Orthorhombic PbCdTe2 from first principles

This crystal was derived from MgCdTe2 (Pmc21) by replacing Mg by Pb.

Our DFT code relaxed the cell in r2SCAN, with our DFT code's soft PAW datasets, plane waves to 500 eV, Gaussian smearing of 0.02 eV. That geometry also served for the hybrid HSE06 (our DFT code). A copy was also relaxed with PBEsol (our DFT code) and the machine-learned potential PET-OMat-S.

Computing times, on virtual CPUs of a shared AMD EPYC server
Method | k-points | One run
r2SCAN (our DFT code) | 6×3×4 | 88 s on 1 CPU
PBEsol (our DFT code) | 6×3×4 | 75 s on 1 CPU
B3LYP (VASP) | 3×2×2 | not given
HSE06 (our DFT code) | 3×2×2 | 88 s on 1 CPU
PET-OMat-S | n/a | under 1 s on 1 CPU
One run is the wall time to compute the 8-atom cell from scratch, at fixed geometry with those k-points, plus any analysis of its bands, orbitals and charges, which differs between methods.

The cell's proportions changed by 30% as it relaxed. A machine-learned potential finds that this structure, once disturbed, distorts and gains at least 33 meV per atom. Spin-orbit coupling is left out of the properties listed below, though the crystal holds Pb and Te.

The crystal is orthorhombic, Pmc21 (No. 26), with a = 4.621 Å, b = 9.712 Å, c = 7.163 Å. Its sites are Pb 2a (0, 0.175, 0.970); Cd 2b (1/2, 0.341, 0.496); Te 2a (0, 0.190, 0.395), 2b (1/2, 0.627, 0.392). Cd has 4 Te at 2.83 to 2.87 Å.

At 0 K, PBEsol finds it unstable against strain.

Property | Method and value
Band gap (eV) | r2SCAN gives 1.10, HSE06 gives 1.42, PBEsol gives 0.63
Formation energy (eV/atom) | r2SCAN gives −0.427, PBEsol gives −0.245, PET-OMat-S gives −0.351
Volume per atom (Å³) | r2SCAN gives 40.19, PBEsol gives 38.30, PET-OMat-S gives 41.22
Mean static permittivity | PBEsol gives 13.4
Harmonic-mean electron mass (m_e) | r2SCAN gives 0.444, PBEsol gives 0.427
Harmonic-mean hole mass (m_e) | r2SCAN gives 0.47, PBEsol gives 0.43
Mean electronic permittivity | PBEsol gives 9.69

In r2SCAN the gap is indirect; the valence edge is mainly Te p; the conduction edge is mainly Pb p, Cd s and Te p. The hybrid B3LYP in the program VASP disagrees on the band gap, giving 1.78 eV.